Relaxed structures: SiO2

Films of SiO2 with (110) faces were cut to different thicknesses. Each has the bulk's composition, and bare surfaces. The in-plane lattice was held at the bulk's, and all atoms relaxed.

The (110) surface of SiO2 (I-42d), 5.3 Å film, relaxed in PBEsol (Quantum ESPRESSO):
9
Lattice="5.085 -0.0072 0 -0.2035 5.081 0 0 0 17.6452" pbc="T T F"
O 0.244 1.424 7.79
O 2.319 3.678 7.823
O 2.749 1.213 7.91
Si 1.589 2.302 8.254
Si 2.46 4.961 8.823
Si 0.202 0.86 9.391
O 1.131 4.824 9.735
O 3.94 0.07 9.822
O 1.027 2.238 9.855

The (110) surface of SiO2 (I-42d), 7.1 Å film, relaxed in PBEsol (Quantum ESPRESSO):
12
Lattice="5.085 -0.0072 0 -0.2035 5.081 0 0 0 19.4137" pbc="T T F"
O 0.767 2.212 6.572
Si 2.024 2.569 7.348
O 2.671 4.03 7.588
O 2.891 1.542 8.256
Si 2.707 0.02 8.799
O 1.043 4.851 9.445
O 3.585 4.848 9.969
Si 0.164 0.023 10.614
O 0.348 1.546 11.158
O 0.129 4.034 11.825
Si 4.566 2.566 12.066
O 3.309 2.208 12.842

The (110) surface of SiO2 (I-42d), 8.8 Å film, relaxed in PBEsol (Quantum ESPRESSO):
15
Lattice="5.085 -0.0072 0 -0.2035 5.081 0 0 0 21.1821" pbc="T T F"
O 0.723 2.15 6.519
Si 1.96 2.498 7.329
O 2.602 3.955 7.608
O 2.807 1.466 8.251
Si 2.389 5.033 8.803
O 0.894 4.807 9.384
O 3.432 4.79 10.019
Si -0.158 5.037 10.591
O 0.228 1.459 11.164
O 0.113 3.995 11.798
Si -0.055 2.492 12.379
O 3.525 2.212 12.932
O 1.03 2.321 13.575
Si 2.461 3.019 13.853
O 2.761 4.268 14.663
